Relaxed structures: PtSSe

In a sheet of PtSSe, every Pt atom was replaced by Zr, Sn or W. Each began in the structure of PtSSe, and the atoms and the in-plane lattice relaxed within its symmetry.

A sheet of WSSe, unstable to distortion according to a learned potential, relaxed in PBE (GPAW):
3
Lattice="3.2376 0 0 -1.6188 2.8039 0 0 0 15.6165" pbc="T T F"
Se 0 0 6.134
W 1.619 0.935 7.908
S 0 1.869 9.452

A sheet of ZrSSe, held on the lattice of PtSSe, relaxed in PBE (GPAW):
3
Lattice="3.6593 0 0 -1.8296 3.169 0 0 0 15.491" pbc="T T F"
Se 0 0 6.179
Zr 1.83 1.056 7.85
S 0 2.113 9.275
